Relaxed structures: Mo2SnS6

In Mo2SnS6, one Mo atom in 8 (site 1 of 2) was replaced by V or Fe. All runs used one cell of 36 atoms, in which the atoms and the lattice relaxed.

Mo2SnS6 (P3m1), relaxed in vdW-DF2 (VASP):
{"group": "P3m1", "cell": {"a": 3.44, "c": 19.061}, "sites": [["Mo", "1a", 0, 0, 0.9964], ["Mo", "1b", "1/3", "2/3", 0.6695], ["S", "1a", 0, 0, 0.2451], ["S", "1a", 0, 0, 0.4217], ["S", "1b", "1/3", "2/3", 0.0773], ["S", "1b", "1/3", "2/3", 0.9157], ["S", "1c", "2/3", "1/3", 0.5887], ["S", "1c", "2/3", "1/3", 0.7503], ["Sn", "1c", "2/3", "1/3", 0.3334]]}

V substituting for Mo (site 1 of 2) in Mo2SnS6 (P3m1), 1 in 8, relaxed in r2SCAN+rVV10 (our DFT code):
{"group": "P3m1", "cell": {"a": 6.634, "c": 18.303}, "sites": [["Mo", "1b", "1/3", "2/3", 0.3289], ["Mo", "3d", 0.0002, 0.5001, 0.0035], ["Mo", "3d", 0.3334, 0.1667, 0.3289], ["S", "1a", 0, 0, 0.5786], ["S", "1a", 0, 0, 0.7578], ["S", "1b", "1/3", "2/3", 0.0853], ["S", "1b", "1/3", "2/3", 0.9214], ["S", "1c", "2/3", "1/3", 0.2462], ["S", "1c", "2/3", "1/3", 0.4114], ["S", "3d", 0.0001, 0.5001, 0.758], ["S", "3d", 0.1666, 0.3333, 0.4115], ["S", "3d", 0.1667, 0.3334, 0.2464], ["S", "3d", 0.3275, 0.1637, 0.0837], ["S", "3d", 0.3276, 0.1638, 0.9228], ["S", "3d", 0.5001, 0.0002, 0.5788], ["Sn", "1c", "2/3", "1/3", 0.6687], ["Sn", "3d", 0.1667, 0.3333, 0.6684], ["V", "1a", 0, 0, 0.0035]]}

V substituting for Mo (site 1 of 2) in Mo2SnS6 (P3m1), 1 in 8, relaxed in rVV10 (our DFT code):
{"group": "P3m1", "cell": {"a": 6.74, "c": 18.211}, "sites": [["Mo", "1b", "1/3", "2/3", 0.3298], ["Mo", "3d", 0.0002, 0.5001, 0.0031], ["Mo", "3d", 0.3334, 0.1667, 0.3297], ["S", "1a", 0, 0, 0.576], ["S", "1a", 0, 0, 0.7595], ["S", "1b", "1/3", "2/3", 0.0862], ["S", "1b", "1/3", "2/3", 0.9196], ["S", "1c", "2/3", "1/3", 0.2456], ["S", "1c", "2/3", "1/3", 0.4137], ["S", "3d", 0.0001, 0.5, 0.7598], ["S", "3d", 0.1666, 0.3333, 0.4137], ["S", "3d", 0.1667, 0.3334, 0.2458], ["S", "3d", 0.3275, 0.1638, 0.0846], ["S", "3d", 0.3277, 0.1638, 0.9211], ["S", "3d", 0.5001, 0.0002, 0.5762], ["Sn", "1c", "2/3", "1/3", 0.6683], ["Sn", "3d", 0.1667, 0.3333, 0.668], ["V", "1a", 0, 0, 0.0031]]}

V substituting for Mo (site 1 of 2) in Mo2SnS6 (P3m1), 1 in 8, relaxed in vdW-DF2 (VASP):
{"group": "P3m1", "cell": {"a": 6.891, "c": 18.932}, "sites": [["Mo", "1b", "1/3", "2/3", 0.3297], ["Mo", "3d", 0, 0.5, 0.0034], ["Mo", "3d", 0.3334, 0.1667, 0.3296], ["S", "1a", 0, 0, 0.5787], ["S", "1a", 0, 0, 0.7563], ["S", "1b", "1/3", "2/3", 0.0839], ["S", "1b", "1/3", "2/3", 0.9226], ["S", "1c", "2/3", "1/3", 0.2483], ["S", "1c", "2/3", "1/3", 0.4109], ["S", "3d", 0.0002, 0.5001, 0.7565], ["S", "3d", 0.1667, 0.3333, 0.4109], ["S", "3d", 0.1667, 0.3334, 0.2485], ["S", "3d", 0.328, 0.164, 0.0825], ["S", "3d", 0.3281, 0.164, 0.924], ["S", "3d", 0.5001, 0.0002, 0.5789], ["Sn", "1c", "2/3", "1/3", 0.6681], ["Sn", "3d", 0.1667, 0.3333, 0.6677], ["V", "1a", 0, 0, 0.0033]]}

Fe substituting for Mo (site 1 of 2) in Mo2SnS6 (P3m1), 1 in 8, spin-polarized, relaxed in r2SCAN+rVV10 (our DFT code):
{"group": "P3m1", "cell": {"a": 6.644, "c": 18.349}, "sites": [["Fe", "1a", 0, 0, 0.0032], ["Mo", "1b", "1/3", "2/3", 0.3297], ["Mo", "3d", 0.0003, 0.5002, 0.0034], ["Mo", "3d", 0.3333, 0.1667, 0.3296], ["S", "1a", 0, 0, 0.5783], ["S", "1a", 0, 0, 0.7568], ["S", "1b", "1/3", "2/3", 0.0856], ["S", "1b", "1/3", "2/3", 0.9212], ["S", "1c", "2/3", "1/3", 0.2471], ["S", "1c", "2/3", "1/3", 0.4119], ["S", "3d", 0.1666, 0.3332, 0.4119], ["S", "3d", 0.1667, 0.3335, 0.2473], ["S", "3d", 0.3291, 0.1646, 0.0833], ["S", "3d", 0.3296, 0.1648, 0.9233], ["S", "3d", 0.5, 0, 0.5786], ["S", "3d", 0.5, 0.0001, 0.757], ["Sn", "1c", "2/3", "1/3", 0.6679], ["Sn", "3d", 0.1666, 0.3333, 0.6677]]}

Fe substituting for Mo (site 1 of 2) in Mo2SnS6 (P3m1), 1 in 8, spin-polarized, relaxed in rVV10 (our DFT code) (doubtful):
{"group": "P3m1", "cell": {"a": 6.749, "c": 18.143}, "sites": [["Fe", "1a", 0, 0, 0.0033], ["Mo", "1b", "1/3", "2/3", 0.3298], ["Mo", "3d", 0.0033, 0.5016, 0.0032], ["Mo", "3d", 0.3333, 0.1666, 0.3293], ["S", "1a", 0, 0, 0.576], ["S", "1a", 0, 0, 0.76], ["S", "1b", "1/3", "2/3", 0.0877], ["S", "1b", "1/3", "2/3", 0.9187], ["S", "1c", "2/3", "1/3", 0.2445], ["S", "1c", "2/3", "1/3", 0.4133], ["S", "3d", 0.0007, 0.5004, 0.5761], ["S", "3d", 0.1664, 0.3329, 0.4137], ["S", "3d", 0.1668, 0.3337, 0.2454], ["S", "3d", 0.3211, 0.1606, 0.9231], ["S", "3d", 0.3213, 0.1607, 0.083], ["S", "3d", 0.5006, 0.0012, 0.7602], ["Sn", "1c", "2/3", "1/3", 0.6678], ["Sn", "3d", 0.1665, 0.3331, 0.6682]]}

Fe substituting for Mo (site 1 of 2) in Mo2SnS6 (P3m1), 1 in 8, spin-polarized, relaxed in vdW-DF2 (VASP) (doubtful):
{"group": "P3m1", "cell": {"a": 6.899, "c": 18.899}, "sites": [["Fe", "1a", 0, 0, 0.0033], ["Mo", "1b", "1/3", "2/3", 0.3297], ["Mo", "3d", 0.0019, 0.501, 0.0033], ["Mo", "3d", 0.3333, 0.1666, 0.3294], ["S", "1a", 0, 0, 0.5789], ["S", "1a", 0, 0, 0.7569], ["S", "1b", "1/3", "2/3", 0.0848], ["S", "1b", "1/3", "2/3", 0.9218], ["S", "1c", "2/3", "1/3", 0.2476], ["S", "1c", "2/3", "1/3", 0.4106], ["S", "3d", 0.0003, 0.5001, 0.579], ["S", "3d", 0.1665, 0.333, 0.4109], ["S", "3d", 0.1668, 0.3335, 0.2482], ["S", "3d", 0.3236, 0.1618, 0.9256], ["S", "3d", 0.3236, 0.1618, 0.0808], ["S", "3d", 0.5003, 0.0007, 0.757], ["Sn", "1c", "2/3", "1/3", 0.6679], ["Sn", "3d", 0.1666, 0.3331, 0.668]]}
